Relaxed structures: MgZnIn

Films of MgZnIn with (11-20) faces were cut to different thicknesses. Each has the bulk's composition, and bare surfaces. The in-plane lattice was held at the bulk's, and all atoms relaxed.

MgZnIn (P-6m2), relaxed in PBEsol:
{"group": "P-6m2", "cell": {"a": 4.604, "c": 3.301}, "sites": [["In", "1f", "2/3", "1/3", 0.5], ["Mg", "1a", 0, 0, 0], ["Zn", "1d", "1/3", "2/3", 0.5]]}

MgZnIn (P-6m2), relaxed in r2SCAN+SOC:
{"group": "P-6m2", "cell": {"a": 4.605, "c": 3.339}, "sites": [["In", "1f", "2/3", "1/3", 0.5], ["Mg", "1a", 0, 0, 0], ["Zn", "1d", "1/3", "2/3", 0.5]]}

The (11-20) surface of MgZnIn (P-6m2), 6.9 Å film, relaxed in r2SCAN:
9
Lattice="3.3399 0 0 0 7.9777 0 0 0 17.6251" pbc="T T F"
In 1.67 6.632 6.269
Zn 1.67 1.39 6.361
Mg 0 3.968 6.531
In 1.67 2.637 8.813
Zn 1.67 5.394 8.813
Mg 0 7.879 8.813
Mg 0 3.968 11.094
Zn 1.67 1.39 11.264
In 1.67 6.632 11.356

The (11-20) surface of MgZnIn (P-6m2), 6.9 Å film, relaxed in PBEsol:
9
Lattice="3.3011 0 0 0 7.9744 0 0 0 17.6251" pbc="T T F"
In 1.651 6.627 6.291
Zn 1.651 1.379 6.398
Mg 0 3.954 6.52
In 1.651 2.654 8.813
Zn 1.651 5.4 8.813
Mg 0 7.898 8.813
Mg 0 3.954 11.105
Zn 1.651 1.379 11.227
In 1.651 6.627 11.334

The (11-20) surface of MgZnIn (P-6m2), 6.9 Å film, relaxed in r2SCAN+SOC:
9
Lattice="3.3389 0 0 0 7.9751 0 0 0 17.6251" pbc="T T F"
In 1.669 6.628 6.271
Zn 1.669 1.387 6.366
Mg 0 3.967 6.53
In 1.669 2.639 8.813
Zn 1.669 5.395 8.813
Mg 0 7.878 8.813
Mg 0 3.967 11.095
Zn 1.669 1.387 11.259
In 1.669 6.628 11.354

The (11-20) surface of MgZnIn (P-6m2), 9.3 Å film, relaxed in r2SCAN:
12
Lattice="3.3399 0 0 0 7.9777 0 0 0 19.9377" pbc="T T F"
In 1.67 6.638 6.055
Zn 1.67 1.442 6.388
Mg 0 3.884 6.498
Zn 1.67 5.373 8.582
Mg 0 7.938 8.585
In 1.67 2.647 8.935
In 1.67 6.636 11.003
Zn 1.67 1.384 11.355
Mg 0 3.949 11.353
Mg 0 7.873 13.44
Zn 1.67 5.431 13.55
In 1.67 2.65 13.882

The (11-20) surface of MgZnIn (P-6m2), 9.3 Å film, relaxed in PBEsol:
12
Lattice="3.3011 0 0 0 7.9744 0 0 0 19.9377" pbc="T T F"
In 1.651 6.638 6.064
Zn 1.651 1.434 6.424
Mg 0 3.88 6.52
Zn 1.651 5.368 8.583
Mg 0 7.941 8.601
In 1.651 2.649 8.951
In 1.651 6.636 10.986
Mg 0 3.953 11.336
Zn 1.651 1.381 11.355
Mg 0 7.867 13.418
Zn 1.651 5.421 13.514
In 1.651 2.651 13.873

The (11-20) surface of MgZnIn (P-6m2), 9.3 Å film, relaxed in r2SCAN+SOC:
12
Lattice="3.3389 0 0 0 7.9751 0 0 0 19.9377" pbc="T T F"
In 1.669 6.638 6.075
Zn 1.669 1.44 6.387
Mg 0 3.888 6.503
Zn 1.669 5.368 8.595
Mg 0 7.935 8.599
In 1.669 2.644 8.928
In 1.669 6.632 11.01
Zn 1.669 1.381 11.343
Mg 0 3.947 11.339
Mg 0 7.876 13.435
Zn 1.669 5.427 13.551
In 1.669 2.65 13.863

The (11-20) surface of MgZnIn (P-6m2), 11.6 Å film, relaxed in r2SCAN:
15
Lattice="3.3399 0 0 0 7.9777 0 0 0 22.2502" pbc="T T F"
In 1.67 6.638 6.166
Zn 1.67 1.431 6.298
Mg 0 3.932 6.453
Zn 1.67 5.379 8.683
Mg 0 7.924 8.699
In 1.67 2.65 8.786
Zn 1.67 1.317 11.125
Mg 0 3.969 11.125
In 1.67 6.617 11.125
In 1.67 2.65 13.464
Zn 1.67 5.379 13.567
Mg 0 7.924 13.551
Mg 0 3.932 15.797
Zn 1.67 1.431 15.952
In 1.67 6.638 16.084

The (11-20) surface of MgZnIn (P-6m2), 11.6 Å film, relaxed in PBEsol:
15
Lattice="3.3011 0 0 0 7.9744 0 0 0 22.2502" pbc="T T F"
In 1.651 6.642 6.191
Zn 1.651 1.426 6.34
Mg 0 3.931 6.494
Zn 1.651 5.371 8.693
Mg 0 7.928 8.724
In 1.651 2.652 8.808
Zn 1.651 1.299 11.125
Mg 0 3.972 11.125
In 1.651 6.608 11.125
In 1.651 2.652 13.442
Mg 0 7.928 13.527
Zn 1.651 5.371 13.557
Mg 0 3.931 15.757
Zn 1.651 1.426 15.91
In 1.651 6.642 16.059

The (11-20) surface of MgZnIn (P-6m2), 11.6 Å film, relaxed in r2SCAN+SOC:
15
Lattice="3.3389 0 0 0 7.9751 0 0 0 22.2502" pbc="T T F"
In 1.669 6.637 6.173
Zn 1.669 1.428 6.307
Mg 0 3.933 6.46
Zn 1.669 5.376 8.686
Mg 0 7.922 8.701
In 1.669 2.649 8.791
Zn 1.669 1.314 11.125
Mg 0 3.97 11.125
In 1.669 6.614 11.125
In 1.669 2.649 13.459
Mg 0 7.922 13.549
Zn 1.669 5.376 13.564
Mg 0 3.933 15.79
Zn 1.669 1.428 15.944
In 1.669 6.637 16.077

The (11-20) surface of MgZnIn (P-6m2), 13.9 Å film, relaxed in r2SCAN:
18
Lattice="3.3399 0 0 0 7.9777 0 0 0 24.5628" pbc="T T F"
In 1.67 6.659 6.136
Zn 1.67 1.431 6.38
Mg 0 3.93 6.52
Zn 1.67 5.372 8.635
Mg 0 7.953 8.691
In 1.67 2.669 8.856
In 1.67 6.611 11.034
Zn 1.67 1.306 11.168
Mg 0 3.957 11.195
Zn 1.67 5.295 13.394
Mg 0 7.946 13.368
In 1.67 2.622 13.529
In 1.67 6.658 15.706
Zn 1.67 1.383 15.928
Mg 0 3.965 15.872
Mg 0 7.919 18.043
Zn 1.67 5.42 18.183
In 1.67 2.671 18.427

The (11-20) surface of MgZnIn (P-6m2), 13.9 Å film, relaxed in PBEsol:
18
Lattice="3.3011 0 0 0 7.9744 0 0 0 24.5628" pbc="T T F"
In 1.651 6.657 6.165
Zn 1.651 1.427 6.413
Mg 0 3.924 6.533
Zn 1.651 5.369 8.647
Mg 0 7.953 8.706
In 1.651 2.67 8.874
In 1.651 6.61 11.035
Zn 1.651 1.301 11.174
Mg 0 3.96 11.191
Zn 1.651 5.288 13.389
Mg 0 7.947 13.372
In 1.651 2.623 13.528
In 1.651 6.658 15.689
Zn 1.651 1.382 15.916
Mg 0 3.966 15.857
Mg 0 7.912 18.029
Zn 1.651 5.415 18.15
In 1.651 2.67 18.398

The (11-20) surface of MgZnIn (P-6m2), 13.9 Å film, relaxed in r2SCAN+SOC:
18
Lattice="3.3389 0 0 0 7.9751 0 0 0 24.5628" pbc="T T F"
In 1.669 6.655 6.138
Zn 1.669 1.431 6.377
Mg 0 3.928 6.518
Zn 1.669 5.369 8.637
Mg 0 7.951 8.687
In 1.669 2.666 8.857
In 1.669 6.611 11.032
Zn 1.669 1.308 11.171
Mg 0 3.956 11.193
Zn 1.669 5.295 13.392
Mg 0 7.943 13.37
In 1.669 2.624 13.531
In 1.669 6.653 15.706
Zn 1.669 1.382 15.926
Mg 0 3.963 15.876
Mg 0 7.916 18.044
Zn 1.669 5.419 18.186
In 1.669 2.668 18.424
